AuAg5Cl6 (R3)

This crystal was modelled from AuCu5Cl6 (R3; itself made from CuCl by substitution) by replacing Cu by Ag.

How was it computed?
Structure relaxed by PBE in the program VASP. Also run on that structure: PBEsol+D3 (GPAW). Relaxed separately: the machine-learned potential PET-OMat-S.

Computing times, on virtual CPUs of a shared server
Method | k-points | One run
PBE (VASP) | 5×5×5 | not given
PBEsol+D3 (GPAW) | 5×5×5 | 4 min on 4 CPUs
PET-OMat-S | n/a | under 1 s on 1 CPU
One run is the wall time to compute the 12-atom cell from scratch, at fixed geometry with those k-points, plus any analysis of its bands, orbitals and charges, which differs between methods.

A machine-learned potential finds that this structure, once disturbed, distorts and gains at least 45 meV per atom.

Where are the atoms?
The crystal is trigonal, R3 (No. 146, hexagonal axes), with a = 7.311 Å, c = 21.237 Å. Its sites are Cl 3a (0, 0, 0.1742), 9b (0.3535, 0.0200, 0.0020), 3a (0, 0, 0.4876), 3a (0, 0, 0.8433); Ag 3a (0, 0, 0.3004), 9b (0.3361, 0.0269, 0.1234), 3a (0, 0, 0.9686); Au 3a (0, 0, 0.5999).

What does the calculation predict?
Band gap (eV): PBE gives 1.03, PBEsol+D3 gives 0.89
Formation energy (eV/atom): PBE gives −0.372, PET-OMat-S gives −0.496
Volume per atom (Å³): PBE gives 27.31, PET-OMat-S gives 27.23
Harmonic-mean electron mass (m_e): PBE gives 0.292
Harmonic-mean hole mass (m_e): PBE gives 1.04

In PBE the gap is direct; the valence edge is mainly Ag d, Cl p and Au d; the conduction edge is mainly Ag s and Cl s. The tight-binding model GFN1-xTB disagrees on the harmonic-mean electron mass, giving 0.834 m_e. Local-orbital LDA in the program SIESTA has no result, as its relaxation didn't settle in 14 steps.

What is known of its stability?
At 0 K, PET-OMat-S finds it unstable, with imaginary vibration at the zone centre (down to 46i cm⁻¹).